Relaxed structures: HfZrN2

One point defect at a time was put into HfZrN2: N vacancy (next to 2 Hf and 4 Zr); N vacancy (next to 4 Hf and 2 Zr); H interstitial. The perfect cell has 32 atoms. Its lattice was held, and the atoms relaxed.

HfZrN2 (P-1), relaxed in PBE:
{"group": "P-1", "cell": {"a": 3.236, "b": 5.588, "c": 5.608, "alpha": 80.37, "beta": 89.99, "gamma": 73.17}, "sites": [["Hf", "2i", 0.124, 0.7522, 0.3723], ["N", "1a", 0, 0, 0], ["N", "1f", 0.5, 0, 0.5], ["N", "2i", 0.251, 0.4978, 0.7388], ["Zr", "2i", 0.3726, 0.2545, 0.1222]]}

A neutral N vacancy (next to 2 Hf and 4 Zr) in HfZrN2 (P-1), 32-atom cell, relaxed in PBE:
{"group": "P-1", "cell": {"a": 7.224, "b": 7.224, "c": 8.553, "alpha": 90.2, "beta": 114.88, "gamma": 107.3}, "sites": [["Hf", "2i", 0.0623, 0.2182, 0.5946], ["Hf", "2i", 0.0643, 0.7119, 0.0967], ["Hf", "2i", 0.437, 0.5277, 0.1549], ["Hf", "2i", 0.4387, 0.0292, 0.6575], ["N", "1g", 0, 0.5, 0.5], ["N", "2i", 0.1265, 0.9405, 0.6803], ["N", "2i", 0.1268, 0.4406, 0.183], ["N", "2i", 0.2503, 0.3776, 0.874], ["N", "2i", 0.2511, 0.8754, 0.3759], ["N", "2i", 0.3743, 0.31, 0.5687], ["N", "2i", 0.3761, 0.8083, 0.0703], ["N", "2i", 0.4986, 0.7489, 0.749], ["Zr", "2i", 0.1876, 0.1592, 0.2843], ["Zr", "2i", 0.1881, 0.6617, 0.7845], ["Zr", "2i", 0.3134, 0.5934, 0.4683], ["Zr", "2i", 0.3192, 0.0937, 0.9676]]}

A neutral N vacancy (next to 4 Hf and 2 Zr) in HfZrN2 (P-1), 32-atom cell, relaxed in PBE:
{"group": "P-1", "cell": {"a": 7.224, "b": 7.224, "c": 8.553, "alpha": 90.2, "beta": 114.88, "gamma": 107.3}, "sites": [["Hf", "2i", 0.1881, 0.1552, 0.7825], ["Hf", "2i", 0.1911, 0.6569, 0.2872], ["Hf", "2i", 0.3103, 0.0968, 0.468], ["Hf", "2i", 0.3205, 0.5989, 0.9677], ["N", "1b", 0, 0, 0.5], ["N", "2i", 0.1245, 0.4311, 0.693], ["N", "2i", 0.1256, 0.9347, 0.194], ["N", "2i", 0.2503, 0.8767, 0.8745], ["N", "2i", 0.2518, 0.376, 0.3756], ["N", "2i", 0.3746, 0.3164, 0.0568], ["N", "2i", 0.377, 0.8177, 0.557], ["N", "2i", 0.4983, 0.2486, 0.7486], ["Zr", "2i", 0.0635, 0.7134, 0.5947], ["Zr", "2i", 0.0637, 0.2133, 0.094], ["Zr", "2i", 0.4356, 0.5326, 0.657], ["Zr", "2i", 0.4365, 0.0336, 0.1552]]}

A neutral H interstitial in HfZrN2 (P-1), 32-atom cell, relaxed in PBE:
33
Lattice="4.3728 -1.6174 5.5186 5.349 4.8546 -0.0028 -6.3246 1.6184 5.5256" pbc="T T T"
Zr 3.814 3.232 0.663
N 2.354 1.604 1.422
Hf 0.9 3.227 2.027
Hf 0.893 0 2.056
N -0.556 1.61 2.76
N 4.79 3.241 2.76
Hf 3.355 1.606 3.448
Hf 3.335 4.846 3.469
N -3.46 1.713 4.018
N 1.881 3.149 4.001
N 1.903 0 4.076
Zr 0.457 1.626 4.832
Zr 5.806 3.228 4.837
Zr 0.451 4.855 4.83
H 2.347 4.851 5.183
N -0.917 0.005 5.524
N 4.3 1.631 5.506
N -1.031 3.232 5.515
N 9.676 3.224 5.513
Zr 2.846 -0.001 6.186
Zr -2.516 1.61 6.174
Zr 2.842 3.254 6.18
N 1.377 1.633 6.939
N 6.727 3.239 6.96
N 1.321 4.857 7.053
Hf -0.069 0.008 7.57
Hf -0.08 3.239 7.579
N -1.53 1.614 8.256
N 3.836 3.248 8.264
Hf 2.387 1.636 8.962
Hf 2.377 4.859 8.995
N 0.93 3.23 9.593
Zr -0.538 1.621 10.353
